Relaxed structures: TaMo3S4Se4

In TaMo3S4Se4, one Se atom in 8 (site 3 of 4) was replaced by P, As or Te. All runs used one cell of 24 atoms, in which the atoms and the lattice relaxed.

TaMo3S4Se4 (P1), relaxed in r2SCAN+D3(BJ):
24
Lattice="-1.1869 -3.2769 5.548 1.1871 -3.2801 -5.5498 11.7868 1.6403 5.3861" pbc="T T T"
S 2.385 -3.28 -3.318
Mo 3.492 -3.28 -1.182
Se 1.671 -4.919 -0.56
Se 1.671 -1.64 -0.559
Se 8.026 -3.278 -0.279
Se 4.898 -1.64 0.133
Mo 9.483 -1.64 0.988
Mo 2.882 -4.918 1.667
Mo 2.881 -1.639 1.668
S 1.198 -3.279 2.231
S 7.611 -4.916 2.5
S 7.611 -1.637 2.501
S 4.188 -3.279 2.869
S 4.188 0 2.87
Se 10.786 -1.638 3.169
Ta 8.903 -3.277 3.736
Ta 8.903 0.001 3.737
Mo 2.305 -3.278 4.367
Se 6.839 -3.276 5.27
Se 3.711 -1.639 5.682
S 9.96 -3.276 5.932
S 9.96 0.002 5.933
Mo 8.296 -1.638 6.537
Se 9.599 -1.636 8.718

TaMo3S4Se4 (P1), relaxed in rVV10:
24
Lattice="-1.2066 -3.326 5.6292 1.2068 -3.3287 -5.6308 11.8884 1.6645 5.4446" pbc="T T T"
S 2.4 -3.329 -3.361
Mo 3.523 -3.328 -1.194
Se 1.667 -4.992 -0.562
Se 1.667 -1.664 -0.561
Se 8.083 -3.327 -0.313
Se 4.956 -1.664 0.145
Mo 9.575 -1.664 0.971
Mo 2.902 -4.991 1.701
Mo 2.902 -1.664 1.702
S 1.193 -3.327 2.269
S 7.677 -4.99 2.51
S 7.677 -1.662 2.51
S 4.228 -3.327 2.919
S 4.228 0 2.92
Se 10.902 -1.663 3.189
Ta 8.982 -3.327 3.769
Ta 8.982 0.001 3.77
Mo 2.317 -3.327 4.435
Se 6.876 -3.326 5.317
Se 3.749 -1.663 5.775
S 10.058 -3.326 5.992
S 10.058 0.002 5.993
Mo 8.368 -1.663 6.601
Se 9.695 -1.661 8.819

TaMo3S4Se4 (P1), relaxed in r2SCAN+rVV10:
24
Lattice="-1.1889 -3.281 5.5543 1.189 -3.2836 -5.5558 11.8671 1.6423 5.4049" pbc="T T T"
S 2.405 -3.284 -3.321
Mo 3.513 -3.283 -1.183
Se 1.69 -4.924 -0.56
Se 1.69 -1.642 -0.559
Se 8.085 -3.282 -0.266
Se 4.921 -1.642 0.133
Mo 9.544 -1.642 1.001
Mo 2.902 -4.924 1.67
Mo 2.901 -1.641 1.671
S 1.216 -3.282 2.234
S 7.67 -4.921 2.516
S 7.67 -1.639 2.516
S 4.209 -3.282 2.874
S 4.209 0 2.875
Se 10.848 -1.64 3.185
Ta 8.963 -3.281 3.753
Ta 8.963 0.001 3.753
Mo 2.324 -3.282 4.372
Se 6.896 -3.28 5.289
Se 3.732 -1.641 5.688
S 10.021 -3.281 5.951
S 10.021 0.002 5.952
Mo 8.355 -1.64 6.556
Se 9.659 -1.638 8.74

P substituting for Se (site 3 of 4) in TaMo3S4Se4 (P1), 1 in 8, relaxed in r2SCAN+D3(BJ):
24
Lattice="-1.1626 -3.2818 5.5613 1.1602 -3.2818 -5.5618 11.6106 1.6455 5.4138" pbc="T T T"
S 2.375 -3.269 -3.34
Mo 3.477 -3.271 -1.194
Se 1.666 -4.923 -0.552
Se 1.645 -1.639 -0.571
Se 7.844 -3.247 -0.226
P 4.714 -1.642 0.064
Mo 9.305 -1.637 1.064
Mo 2.893 -1.641 1.643
Mo 2.895 -4.923 1.66
S 1.213 -3.293 2.221
S 7.4 -1.635 2.537
S 7.467 -4.918 2.551
S 4.188 -3.28 2.858
S 4.189 -0.003 2.858
Se 10.649 -1.637 3.219
Ta 8.736 -3.23 3.775
Ta 8.738 -0.043 3.776
Mo 2.316 -3.292 4.367
Se 6.683 -3.306 5.336
Se 3.722 -1.641 5.665
S 9.801 -3.293 5.971
S 9.804 0.02 5.971
Mo 8.151 -1.636 6.555
Se 9.428 -1.637 8.754

P substituting for Se (site 3 of 4) in TaMo3S4Se4 (P1), 1 in 8, relaxed in rVV10:
24
Lattice="-1.1762 -3.3295 5.6428 1.175 -3.3309 -5.6439 11.7306 1.6681 5.489" pbc="T T T"
S 2.387 -3.318 -3.38
Mo 3.507 -3.318 -1.204
Se 1.663 -4.995 -0.552
Se 1.638 -1.663 -0.571
Se 7.912 -3.31 -0.247
P 4.76 -1.665 0.073
Mo 9.423 -1.665 1.032
Mo 2.917 -4.994 1.697
Mo 2.916 -1.664 1.677
S 1.211 -3.34 2.263
S 7.529 -4.993 2.573
S 7.516 -1.662 2.565
S 4.233 -3.326 2.908
S 4.233 -0.002 2.909
Se 10.758 -1.664 3.242
Ta 8.834 -3.318 3.827
Ta 8.835 -0.009 3.828
Mo 2.332 -3.341 4.438
Se 6.737 -3.345 5.397
Se 3.764 -1.664 5.761
S 9.922 -3.329 6.044
S 9.924 0.002 6.044
Mo 8.237 -1.663 6.657
Se 9.567 -1.662 8.875

As substituting for Se (site 3 of 4) in TaMo3S4Se4 (P1), 1 in 8, relaxed in r2SCAN+D3(BJ):
24
Lattice="-1.1871 -3.2859 5.5626 1.1835 -3.2854 -5.5631 11.619 1.6495 5.3665" pbc="T T T"
S 2.369 -3.273 -3.343
Mo 3.466 -3.289 -1.201
Se 1.653 -4.93 -0.558
Se 1.663 -1.642 -0.568
Se 7.879 -3.251 -0.288
As 4.858 -1.645 0.114
Mo 9.331 -1.636 1.007
Mo 2.867 -4.929 1.665
Mo 2.859 -1.644 1.665
S 1.182 -3.298 2.22
S 7.49 -4.92 2.493
S 7.422 -1.634 2.474
S 4.156 -3.284 2.866
S 4.157 -0.004 2.866
Se 10.669 -1.636 3.169
Ta 8.753 -3.229 3.719
Ta 8.755 -0.042 3.721
Mo 2.282 -3.285 4.361
Se 6.696 -3.303 5.275
Se 3.68 -1.644 5.676
S 9.807 -3.294 5.922
S 9.812 0.022 5.923
Mo 8.157 -1.634 6.502
Se 9.423 -1.636 8.707

As substituting for Se (site 3 of 4) in TaMo3S4Se4 (P1), 1 in 8, relaxed in rVV10:
24
Lattice="-1.2095 -3.3346 5.6433 1.2065 -3.336 -5.6447 11.7455 1.6742 5.4247" pbc="T T T"
S 2.384 -3.322 -3.381
Mo 3.498 -3.336 -1.209
Se 1.65 -5.002 -0.557
Se 1.66 -1.666 -0.565
Se 7.961 -3.318 -0.331
As 4.927 -1.668 0.136
Mo 9.462 -1.664 0.95
Mo 2.885 -5.002 1.705
Mo 2.878 -1.667 1.703
S 1.176 -3.345 2.263
S 7.555 -4.996 2.491
S 7.555 -1.66 2.481
S 4.195 -3.331 2.92
S 4.196 -0.002 2.921
Se 10.78 -1.663 3.172
Ta 8.857 -3.327 3.75
Ta 8.858 0.002 3.753
Mo 2.291 -3.334 4.435
Se 6.755 -3.34 5.313
Se 3.713 -1.667 5.775
S 9.931 -3.328 5.976
S 9.935 0.002 5.977
Mo 8.243 -1.662 6.589
Se 9.566 -1.662 8.812

Te substituting for Se (site 3 of 4) in TaMo3S4Se4 (P1), 1 in 8, relaxed in r2SCAN+D3(BJ):
24
Lattice="-1.2147 -3.2908 5.5651 1.2143 -3.2938 -5.5669 11.9101 1.6484 5.3713" pbc="T T T"
S 2.383 -3.286 -3.334
Mo 3.481 -3.31 -1.195
Se 1.655 -4.938 -0.558
Se 1.69 -1.647 -0.556
Se 8.177 -3.301 -0.325
Te 5.094 -1.647 0.193
Mo 9.625 -1.646 0.941
Mo 2.859 -4.938 1.676
Mo 2.847 -1.646 1.697
S 1.169 -3.3 2.232
S 7.738 -4.935 2.464
S 7.765 -1.643 2.472
S 4.153 -3.292 2.887
S 4.153 0 2.888
Se 10.906 -1.643 3.14
Ta 9.033 -3.305 3.709
Ta 9.033 0.017 3.71
Mo 2.266 -3.274 4.371
Se 6.962 -3.279 5.241
Se 3.668 -1.645 5.706
S 10.071 -3.285 5.916
S 10.072 -0.002 5.917
Mo 8.407 -1.645 6.529
Se 9.709 -1.643 8.713

Te substituting for Se (site 3 of 4) in TaMo3S4Se4 (P1), 1 in 8, relaxed in rVV10:
24
Lattice="-1.2383 -3.3403 5.645 1.2381 -3.3426 -5.6465 12.0184 1.6723 5.4211" pbc="T T T"
S 2.402 -3.335 -3.379
Mo 3.513 -3.359 -1.208
Se 1.653 -5.012 -0.562
Se 1.687 -1.671 -0.56
Se 8.243 -3.348 -0.368
Te 5.156 -1.671 0.207
Mo 9.723 -1.671 0.924
Mo 2.88 -5.012 1.709
Mo 2.867 -1.671 1.73
S 1.163 -3.349 2.267
S 7.819 -5.01 2.467
S 7.833 -1.668 2.473
S 4.192 -3.341 2.936
S 4.192 0 2.937
Se 11.034 -1.669 3.156
Ta 9.12 -3.347 3.735
Ta 9.12 0.008 3.736
Mo 2.275 -3.324 4.438
Se 7.005 -3.331 5.277
Se 3.704 -1.67 5.798
S 10.173 -3.338 5.969
S 10.174 0.001 5.97
Mo 8.486 -1.67 6.579
Se 9.803 -1.669 8.806

Te substituting for Se (site 3 of 4) in TaMo3S4Se4 (P1), 1 in 8, relaxed in r2SCAN+rVV10:
24
Lattice="-1.2164 -3.295 5.5709 1.2158 -3.2975 -5.5725 11.9872 1.6505 5.3901" pbc="T T T"
S 2.403 -3.29 -3.338
Mo 3.501 -3.314 -1.197
Se 1.674 -4.944 -0.56
Se 1.708 -1.649 -0.558
Se 8.233 -3.306 -0.311
Te 5.118 -1.649 0.193
Mo 9.684 -1.647 0.952
Mo 2.879 -4.944 1.677
Mo 2.867 -1.648 1.698
S 1.186 -3.303 2.233
S 7.789 -4.941 2.481
S 7.824 -1.645 2.489
S 4.174 -3.296 2.889
S 4.175 0 2.89
Se 10.962 -1.645 3.156
Ta 9.091 -3.315 3.727
Ta 9.091 0.023 3.728
Mo 2.285 -3.279 4.375
Se 7.017 -3.281 5.261
Se 3.688 -1.648 5.711
S 10.129 -3.286 5.936
S 10.13 -0.004 5.937
Mo 8.462 -1.647 6.554
Se 9.77 -1.645 8.738
